Crystal record: Zr3TiN (Pm-3m)

The starting structure is a calculated one from the Alexandria database (agm002536887).

How was it computed?
Our DFT code relaxed the cell in r2SCAN, with our DFT code's soft PAW datasets, plane waves to 500 eV, Gaussian smearing of 0.1 eV. A copy was also relaxed with the hybrid HSE06 (our DFT code).

Computing times, on virtual CPUs of a shared AMD EPYC server
Method | k-points | One run
r2SCAN (our DFT code) | 9×9×9 | 25 s on 1 CPU
r2SCAN (VASP) | 9×9×9 | not given
r2SCAN+D3(BJ) (our DFT code) | 9×9×9 | 15 s on 1 CPU
TM (VASP) | 9×9×9 | not given
HSE06 (our DFT code) | 7×7×7 | 35 s on 2 CPUs
HSEsol+SOC (our DFT code) | 7×7×7 | 78 s on 8 CPUs
PBEsol+DMFT (w2dynamics) | 14×14×14 | not given
One run is the wall time to compute the 5-atom cell from scratch, at fixed geometry with those k-points, plus any analysis of its bands, orbitals and charges, which differs between methods. DMFT's k-points and times are for primitive cells, which can have fewer atoms, and one run covers its bands and all the iterations of its loop.

The plasma energy is the unscreened one, from the bands' slopes on the Fermi surface, which was sampled on a fine grid of its own, and not on the k-mesh. It is not the plasmon's energy, which is shifted by transitions between bands. Among metals that have been measured, Drude fits to optical data mostly come within 10% of such values for simple and noble metals. They are up to about 40% lower for transition metals and their compounds, and lower still for strongly correlated ones. The product ρλ of resistivity and mean free path follows from the Fermi surface alone, which was sampled on a fine grid of its own, and not on the k-mesh. It assumes one mean free path λ for all electrons, and gives neither ρ nor λ by itself. The smaller it is, the less resistivity a thin film's or wire's surfaces add. As a guide to real films it is rough: among metals that have been measured, fits to resistivity against thickness match it for some, and are larger for most, at times tenfold. HSE06 tends to make a metal's bands too wide and its moments too large, so a GGA is often nearer to measurement.

Where are the atoms?
The crystal is cubic, Pm-3m (No. 221), with a = 4.497 Å. Its sites are N 1b (1/2, 1/2, 1/2); Ti 1a (0, 0, 0); Zr 3c (0, 1/2, 1/2).

What is known of its stability?
At 0 K, PBEsol in our DFT code finds an imaginary vibration in a supercell of 1080 atoms, which may only come from too few k-points, though local-orbital WC in the program SIESTA finds no imaginary vibration at the zone centre.

What does the calculation predict?
Formation energy (eV/atom): r2SCAN gives −0.783, HSE06 gives −0.739
Volume per atom (Å³): r2SCAN gives 18.19, HSE06 gives 18.03
Drude plasma energy (mean over directions), in eV: r2SCAN gives 4.04
Resistivity times mean free path, ρλ (mean over directions), in 10⁻¹⁶ Ω m²: r2SCAN gives 10.3

It has no band gap in r2SCAN, and the states at the Fermi level are mainly Ti d and Zr d. It has none in HSE06 or HSEsol+SOC either. Dynamical mean-field theory (PBEsol+DMFT in w2dynamics; U = 4.6 eV and J = 0.57 eV on Ti d; a static U of 6 eV on N p) describes the paramagnet at 600 K. Such results depend on U and J, and some true Mott insulators stay metals. The paramagnet is a Fermi liquid. It has a mass enhancement of 1.2 and no large unscreened d moment.